Computed properties of VZrC2 (P4/nmm)

This crystal was built from HfZrC2 (P4/nmm; itself made from HfC by substitution) by replacing Hf by V.

How was it computed?
VASP relaxed the cell in PBEsol, with PBE PAW potentials (C, V_sv, Zr_sv), a 520 eV cutoff, Gaussian smearing of 0.1 eV. A copy was also relaxed with the machine-learned potential SevenNet-l3i5.

Computing times, on virtual CPUs of a shared server
Method | k-points | One run
PBEsol (VASP) | 11×11×4 | 2.6 min on 1 CPU
r2SCAN (VASP) | 11×11×4 | 6.1 min on 1 CPU
SevenNet-l3i5 | n/a | under 1 s on 1 CPU
One run is the wall time to compute the 8-atom cell from scratch, at fixed geometry with those k-points, plus any analysis of its bands, orbitals and charges, which differs between methods.

The density of states is a broadened average over interpolated bands, and can be 20% or more from the value at the Fermi level itself. In a related crystal, the density of states at E_F still moved on a denser k-mesh. The formation energy's elemental references include diamond-cubic C.

Where are the atoms?
The crystal is tetragonal (P4/nmm). Its primitive cell in extended XYZ format, in Å:
8
Lattice="3.1535 0 0 0 3.1535 0 0 0 8.7572" pbc="T T T"
C 1.577 0 3.416
C 0 1.577 1.226
C 1.577 0 7.531
C 0 1.577 5.341
Zr 1.577 0 1.186
Zr 0 1.577 7.571
V 1.577 0 5.384
V 0 1.577 3.373

What does the calculation predict?
Property | PBEsol | SevenNet-l3i5
Formation energy (eV/atom) | −0.548 | −0.501
Volume per atom (Å³) | 10.89 | 11.22
Density of states at E_F (states/eV per atom) | 0.49 | n/a

It has no band gap in PBEsol, and the states at the Fermi level are mainly V d.

What is known of its stability?
At 0 K, SevenNet-l3i5 finds it unstable, with imaginary vibration at the zone centre (down to 215i cm⁻¹).